Relaxed structures: Ge3SiC

In Ge3SiC, one C atom in 6 was replaced by B, N or P. All runs used one cell of 30 atoms, in which the atoms and the lattice relaxed.

Ge3SiC (C2/m), relaxed in r2SCAN:
{"group": "C2/m", "cell": {"a": 11.984, "b": 3.682, "c": 9.076, "beta": 118.41}, "sites": [["C", "4i", 0.07, 0, 0.519], ["Ge", "4i", 0.008, 0.5, 0.138], ["Ge", "4i", 0.1095, 0, 0.3217], ["Ge", "4i", 0.1693, 0.5, 0.6357], ["Si", "4i", 0.2029, 0.5, 0.9184]]}

Ge3SiC (C2/m), relaxed in PBEsol:
{"group": "C2/m", "cell": {"a": 11.939, "b": 3.672, "c": 9.071, "beta": 118.39}, "sites": [["C", "4i", 0.0695, 0, 0.5196], ["Ge", "4i", 0.0087, 0.5, 0.1387], ["Ge", "4i", 0.1115, 0, 0.325], ["Ge", "4i", 0.1671, 0.5, 0.6332], ["Si", "4i", 0.2035, 0.5, 0.9175]]}

Ge3SiC (C2/m), relaxed in HSE06:
{"group": "C2/m", "cell": {"a": 11.975, "b": 3.67, "c": 9.074, "beta": 118.43}, "sites": [["C", "4i", 0.0702, 0, 0.5195], ["Ge", "4i", 0.0082, 0.5, 0.1382], ["Ge", "4i", 0.1098, 0, 0.3229], ["Ge", "4i", 0.1688, 0.5, 0.6349], ["Si", "4i", 0.203, 0.5, 0.9182]]}

B substituting for C in Ge3SiC (C2/m), 1 in 6, relaxed in r2SCAN:
30
Lattice="6.0387 -5.468 0.0245 6.0387 5.468 0.0245 -4.3599 0 8.0211" pbc="T T T"
Si 9.312 -1.823 0.697
Si 3.24 -0.019 0.695
Si 9.279 1.842 0.719
Ge 5.537 -3.624 1.093
Ge 5.537 -0.021 1.093
Ge 5.549 3.645 1.115
Ge 5.995 -1.823 2.618
Ge -0.086 0.019 2.594
Ge 5.952 1.804 2.619
Ge 8.454 -1.823 2.942
Ge 2.383 -0.014 2.946
Ge 8.422 1.837 2.971
C 2.98 -1.823 3.878
C 9.143 -0.003 3.907
C 3.104 1.826 3.883
B 4.568 -1.823 4.192
C -1.422 -0.021 4.173
C 4.617 1.844 4.197
Ge -0.745 -1.823 5.105
Ge 5.313 0.035 5.133
Ge -0.726 1.788 5.109
Ge 1.749 1.802 5.444
Ge 1.724 -1.823 5.46
Ge 7.788 0.021 5.469
Ge 2.184 3.645 6.938
Ge 2.24 -3.648 6.952
Ge 2.24 0.003 6.952
Si -1.576 -1.823 7.365
Si 4.523 0.019 7.409
Si -1.516 1.803 7.385

B substituting for C in Ge3SiC (C2/m), 1 in 6, relaxed in PBEsol:
30
Lattice="6.0223 -5.4385 0.025 6.0223 5.4385 0.025 -4.3474 0 8.027" pbc="T T T"
Si 9.28 -1.813 0.709
Si 3.22 -0.023 0.704
Si 9.243 1.836 0.729
Ge 5.525 -3.599 1.094
Ge 5.525 -0.026 1.094
Ge 5.54 3.626 1.121
Ge 5.981 -1.813 2.646
Ge -0.083 0.023 2.615
Ge 5.94 1.79 2.64
Ge 8.437 -1.813 2.959
Ge 2.382 -0.012 2.963
Ge 8.405 1.824 2.988
C 2.973 -1.813 3.878
C 9.126 -0.004 3.907
C 3.103 1.817 3.882
B 4.548 -1.813 4.202
C -1.427 -0.022 4.178
C 4.595 1.834 4.203
Ge 5.29 0.038 5.123
Ge -0.732 1.775 5.098
Ge 5.273 3.626 5.12
Ge 1.714 -1.813 5.449
Ge 1.738 1.788 5.426
Ge 7.761 0.024 5.451
Ge 2.168 3.626 6.938
Ge 2.241 -3.629 6.956
Ge 2.241 0.004 6.956
Si -1.568 -1.813 7.36
Si 4.531 0.02 7.41
Si -1.491 1.793 7.385

B substituting for C in Ge3SiC (C2/m), 1 in 6, relaxed in HSE06:
30
Lattice="6.0338 -5.439 0.0253 6.0338 5.439 0.0253 -4.3554 0 8.0363" pbc="T T T"
Si 9.3 -1.813 0.705
Si 3.232 -0.021 0.702
Si 9.265 1.834 0.728
Ge 5.531 -3.603 1.09
Ge 5.531 -0.023 1.09
Ge 5.544 3.626 1.116
Ge 5.99 -1.813 2.64
Ge -0.087 0.021 2.615
Ge 5.947 1.792 2.64
Ge 8.452 -1.813 2.955
Ge 2.386 -0.012 2.96
Ge 8.42 1.825 2.985
C 2.973 -1.813 3.882
C 9.135 -0.004 3.912
C 3.101 1.817 3.887
B 4.561 -1.813 4.205
C -1.42 -0.023 4.182
C 4.614 1.836 4.208
Ge -0.749 -1.813 5.107
Ge 5.304 0.04 5.139
Ge -0.73 1.773 5.114
Ge 1.749 1.791 5.438
Ge 1.722 -1.813 5.458
Ge 7.782 0.022 5.464
Ge 2.245 -3.629 6.968
Ge 2.245 0.003 6.968
Ge 2.182 3.626 6.953
Si -1.571 -1.813 7.373
Si 4.53 0.021 7.422
Si -1.504 1.792 7.397

N substituting for C in Ge3SiC (C2/m), 1 in 6, relaxed in r2SCAN:
30
Lattice="5.9681 -5.655 0.056 6.1308 5.8278 -0.117 -4.4409 -0.1852 7.8391" pbc="T T T"
Si 9.33 -1.719 0.53
Si 9.31 2.025 0.489
Si 3.213 0.027 0.693
Ge 5.544 0.121 0.939
Ge 5.647 4.032 0.988
Ge 5.413 -3.567 1.315
Ge 5.928 2.053 2.334
Ge -0.037 0.08 2.542
Ge 5.997 -1.545 2.646
Ge 8.366 1.661 2.697
Ge 8.446 -1.733 2.773
Ge 2.488 0.244 2.991
C 3.094 2.161 3.617
C 9.129 -0.009 3.699
C 4.602 2.142 3.931
C 2.99 -2.784 4.075
C -1.457 -0.196 4.081
N 4.182 -2.777 4.451
Ge 5.278 0.233 4.647
Ge -0.85 -1.978 4.999
Ge -0.735 1.461 5.069
Ge 1.745 1.981 5.22
Ge 1.588 -1.923 5.323
Ge 7.74 0.179 5.294
Ge 2.187 0.029 6.604
Ge 2.119 3.891 6.622
Ge 2.021 -3.752 6.915
Si 4.496 -0.054 6.98
Si -1.726 -2.031 7.25
Si -1.639 1.747 7.288

N substituting for C in Ge3SiC (C2/m), 1 in 6, relaxed in PBEsol:
30
Lattice="5.9305 -5.6455 0.0369 6.07 5.7945 -0.0952 -4.4032 -0.1483 7.8326" pbc="T T T"
Si 9.233 -1.739 0.528
Si 9.237 1.987 0.499
Si 3.165 0.014 0.717
Ge 5.499 0.073 0.979
Ge 5.594 3.998 1.016
Ge 5.413 -3.583 1.286
Ge 5.88 2.025 2.368
Ge -0.013 0.069 2.569
Ge 5.895 -1.609 2.711
Ge 8.312 1.665 2.716
Ge 8.36 -1.731 2.776
Ge 2.508 0.23 3.048
C 3.075 2.178 3.631
C 9.059 -0.012 3.69
C 3.009 -2.715 4.019
C 4.551 2.163 3.953
C -1.457 -0.17 4.081
N 4.234 -2.682 4.358
Ge 5.16 0.241 4.631
Ge -0.831 -1.937 4.987
Ge -0.733 1.49 5.057
Ge 7.643 0.178 5.25
Ge 1.726 1.993 5.214
Ge 1.611 -1.88 5.259
Ge 2.157 0.045 6.617
Ge 2.081 3.901 6.63
Ge 1.99 -3.719 6.852
Si 4.473 -0.036 6.981
Si -1.695 -1.997 7.244
Si -1.634 1.757 7.279

N substituting for C in Ge3SiC (C2/m), 1 in 6, relaxed in HSE06:
30
Lattice="5.962 -5.6576 0.0537 6.1261 5.8321 -0.1195 -4.4401 -0.1862 7.8254" pbc="T T T"
Si 9.321 -1.725 0.526
Si 9.297 2.019 0.484
Si 3.207 0.02 0.688
Ge 5.539 0.128 0.924
Ge 5.646 4.036 0.986
Ge 5.404 -3.56 1.322
Ge 5.918 2.053 2.331
Ge -0.044 0.079 2.547
Ge 5.993 -1.526 2.643
Ge 8.358 1.643 2.695
Ge 8.442 -1.731 2.773
Ge 2.485 0.26 2.985
C 3.087 2.162 3.608
C 9.118 -0.015 3.688
C 4.598 2.139 3.92
C 2.982 -2.805 4.077
C -1.454 -0.204 4.075
N 4.159 -2.784 4.478
Ge 5.276 0.244 4.629
Ge 5.27 3.851 4.861
Ge -0.735 1.45 5.051
Ge 1.745 1.991 5.201
Ge 1.583 -1.911 5.292
Ge 7.74 0.189 5.275
Ge 2.191 0.036 6.577
Ge 2.111 3.9 6.606
Ge 2.015 -3.736 6.9
Si 4.5 -0.062 6.96
Si -1.727 -2.04 7.233
Si -1.636 1.743 7.272

P substituting for C in Ge3SiC (C2/m), 1 in 6, relaxed in r2SCAN:
30
Lattice="6.0356 -5.6676 -0.0156 6.0356 5.6676 -0.0156 -4.4112 0 7.9629" pbc="T T T"
Si 9.326 -1.889 0.592
Si 9.236 1.923 0.648
Si 3.201 -0.034 0.664
Ge 5.51 -3.809 1.053
Ge 5.51 0.03 1.053
Ge 5.567 3.778 1.09
Ge 6.096 -1.889 2.357
Ge -0.106 0 2.549
Ge 5.93 1.889 2.533
Ge 2.369 0.022 2.92
Ge 8.404 1.868 2.904
Ge 2.472 3.778 2.871
C 2.834 -1.889 3.781
C 9.106 -0.055 3.785
C 3.071 1.944 3.801
C -1.449 -0.097 4.135
C 4.587 1.986 4.119
P 4.625 -1.889 4.201
Ge 5.219 3.778 5.032
Ge 5.31 0.284 5.111
Ge -0.725 1.605 5.127
Ge 1.64 -1.889 5.421
Ge 7.788 0.012 5.369
Ge 1.752 1.877 5.384
Ge 2.164 -3.782 6.825
Ge 2.163 0.003 6.825
Ge 2.095 3.778 6.82
Si -1.648 -1.889 7.306
Si 4.445 0.033 7.34
Si -1.591 1.856 7.356

P substituting for C in Ge3SiC (C2/m), 1 in 6, relaxed in PBEsol:
30
Lattice="6.0158 -5.6637 -0.0207 6.0158 5.6637 -0.0207 -4.4034 0 7.9476" pbc="T T T"
Si 9.297 -1.888 0.582
Si 9.192 1.924 0.646
Si 3.176 -0.037 0.666
Ge 5.492 -3.806 1.053
Ge 5.492 0.03 1.053
Ge 5.564 3.776 1.091
Ge 6.077 -1.888 2.365
Ge 5.918 1.886 2.542
Ge -0.098 0.002 2.563
Ge 2.374 0.024 2.935
Ge 8.39 1.864 2.914
Ge 2.47 3.776 2.867
C 2.826 -1.888 3.768
C 9.083 -0.063 3.76
C 3.067 1.951 3.78
C -1.459 -0.108 4.125
C 4.556 1.996 4.105
P 4.603 -1.888 4.207
Ge 5.192 3.776 5.003
Ge 5.278 0.299 5.08
Ge -0.738 1.589 5.101
Ge 7.75 0.011 5.323
Ge 1.734 1.877 5.344
Ge 1.625 -1.888 5.394
Ge 2.147 -3.782 6.799
Ge 2.147 0.007 6.799
Ge 2.067 3.776 6.79
Si -1.648 -1.888 7.284
Si 4.434 0.035 7.317
Si -1.582 1.853 7.338

P substituting for C in Ge3SiC (C2/m), 1 in 6, relaxed in HSE06:
30
Lattice="6.0286 -5.654 -0.0189 6.0286 5.654 -0.0189 -4.4104 0 7.9631" pbc="T T T"
Si 9.314 -1.885 0.587
Si 9.223 1.919 0.645
Si 3.195 -0.034 0.664
Ge 5.505 -3.798 1.053
Ge 5.505 0.029 1.053
Ge 5.562 3.769 1.089
Ge 6.088 -1.885 2.367
Ge 5.919 1.883 2.541
Ge -0.109 0.001 2.56
Ge 2.369 0.024 2.923
Ge 8.397 1.86 2.904
Ge 2.475 3.769 2.873
C 2.829 -1.885 3.776
C 9.092 -0.047 3.773
C 3.064 1.932 3.792
C -1.448 -0.093 4.136
C 4.58 1.978 4.117
P 4.612 -1.885 4.202
Ge 5.204 3.769 5.021
Ge 5.299 0.291 5.105
Ge -0.729 1.594 5.124
Ge 7.778 0.011 5.35
Ge 1.635 -1.885 5.408
Ge 1.749 1.873 5.369
Ge 2.155 -3.774 6.82
Ge 2.155 0.004 6.82
Ge 2.087 3.769 6.815
Si -1.648 -1.885 7.303
Si 4.437 0.034 7.335
Si -1.591 1.851 7.354
